Relaxed structures: Mo2Ga5

Films of Mo2Ga5 with (100) faces were cut to different thicknesses. Each has the bulk's composition, and bare surfaces. The in-plane lattice was held at the bulk's, and all atoms relaxed.

The (100) surface of Mo2Ga5 (P4/mbm), 4.6 Å film, relaxed in PBE (GPAW):
7
Lattice="9.1315 0 0 0 2.7376 0 0 0 16.6735" pbc="T T F"
Ga 3.576 0 6.016
Ga 5.829 0 7.13
Mo 2.126 1.369 7.68
Ga 0 0 8.337
Mo 7.005 1.369 8.993
Ga 3.303 0 9.543
Ga 5.556 0 10.658

The (100) surface of Mo2Ga5 (P4/mbm), 9.1 Å film, relaxed in PBE (GPAW):
14
Lattice="9.1315 0 0 0 2.7376 0 0 0 21.2392" pbc="T T F"
Ga 4.09 0 6.359
Mo 1.94 1.369 7.007
Ga 6.153 0 7.853
Ga 8.977 0 7.875
Ga 2.79 0 9.024
Mo 7.45 1.369 9.815
Ga 5.127 0 10.54
Ga 0.561 0 10.699
Mo 2.884 1.369 11.425
Ga 7.356 0 12.215
Ga 1.587 0 13.386
Ga 4.411 0 13.364
Mo 6.506 1.369 14.232
Ga 8.656 0 14.88

The (100) surface of Mo2Ga5 (P4/mbm), 13.7 Å film, relaxed in PBE (GPAW):
21
Lattice="9.1315 0 0 0 2.7376 0 0 0 25.805" pbc="T T F"
Ga 4.121 0 6.446
Mo 1.919 1.369 6.889
Ga 6.284 0 7.799
Ga 9.021 0 7.941
Ga 2.693 0 8.948
Mo 7.503 1.369 9.881
Ga 5.166 0 10.297
Ga 0.545 0 10.901
Mo 2.932 1.369 11.274
Ga 7.368 0 12.362
Ga 4.566 0 12.902
Ga 1.764 0 13.443
Mo 6.2 1.369 14.531
Ga 8.587 0 14.904
Ga 3.965 0 15.508
Mo 1.628 1.369 15.924
Ga 6.438 0 16.857
Ga 0.111 0 17.864
Ga 2.848 0 18.006
Mo 7.212 1.369 18.916
Ga 5.01 0 19.359
